Relaxed structures: Ta2O5

In Ta2O5, every Ta atom was replaced by V or Nb. Each began in the structure of Ta2O5, and the atoms and the lattice relaxed within its symmetry.

V2O5 (Pmmn), held on the lattice of Ta2O5, relaxed in r2SCAN+rVV10:
{"group": "Pmmn", "origin": 2, "cell": {"a": 3.83, "b": 12.986, "c": 3.867}, "sites": [["O", "2a", 0.25, 0.25, 0.9933], ["O", "4e", 0.25, 0.1033, 0.5182], ["O", "4e", 0.25, 0.568, 0.9982], ["V", "4e", 0.25, 0.107, 0.9295]]}
